Relaxed structures: AlPS4

In AlPS4, every Al atom was replaced by B or In. Each began in the structure of AlPS4, and the atoms and the lattice relaxed within its symmetry.

AlPS4 (I222), relaxed in rev-vdW-DF2 (Quantum ESPRESSO):
{"group": "I222", "cell": {"a": 5.596, "b": 5.702, "c": 9.126}, "sites": [["Al", "2a", 0, 0, 0], ["P", "2d", 0, 0.5, 0], ["S", "8k", 0.2115, 0.2765, 0.1246]]}

AlPS4 (I222), relaxed in HSE06+D3 (VASP):
{"group": "I222", "cell": {"a": 5.642, "b": 5.648, "c": 9.813}, "sites": [["Al", "2a", 0, 0, 0], ["P", "2d", 0, 0.5, 0], ["S", "8k", 0.2027, 0.2773, 0.1157]]}

AlPS4 (I222), relaxed in vdW-DF-C09 (SIESTA):
{"group": "I222", "cell": {"a": 5.503, "b": 5.709, "c": 8.87}, "sites": [["Al", "2a", 0, 0, 0], ["P", "2d", 0, 0.5, 0], ["S", "8k", 0.2198, 0.2757, 0.1276]]}

InPS4 (I222), relaxed in r2SCAN+D3(BJ) (VASP):
{"group": "I222", "cell": {"a": 5.813, "b": 6.143, "c": 8.524}, "sites": [["In", "2a", 0, 0, 0], ["P", "2d", 0, 0.5, 0], ["S", "8k", 0.2075, 0.3004, 0.1323]]}

InPS4 (I222), relaxed in rev-vdW-DF2 (Quantum ESPRESSO):
{"group": "I222", "cell": {"a": 5.678, "b": 6.19, "c": 8.721}, "sites": [["In", "2a", 0, 0, 0], ["P", "2d", 0, 0.5, 0], ["S", "8k", 0.2152, 0.2997, 0.1317]]}

InPS4 (I222), relaxed in HSE06+D3 (VASP) (doubtful: it relaxed to a cell whose proportions differ from the given one's by over 8%):
{"group": "I222", "cell": {"a": 5.766, "b": 6.122, "c": 9.25}, "sites": [["In", "2a", 0, 0, 0], ["P", "2d", 0, 0.5, 0], ["S", "8k", 0.2043, 0.2997, 0.124]]}

InPS4 (I222), relaxed in vdW-DF-C09 (SIESTA):
{"group": "I222", "cell": {"a": 5.53, "b": 6.186, "c": 8.528}, "sites": [["In", "2a", 0, 0, 0], ["P", "2d", 0, 0.5, 0], ["S", "8k", 0.2257, 0.299, 0.1344]]}
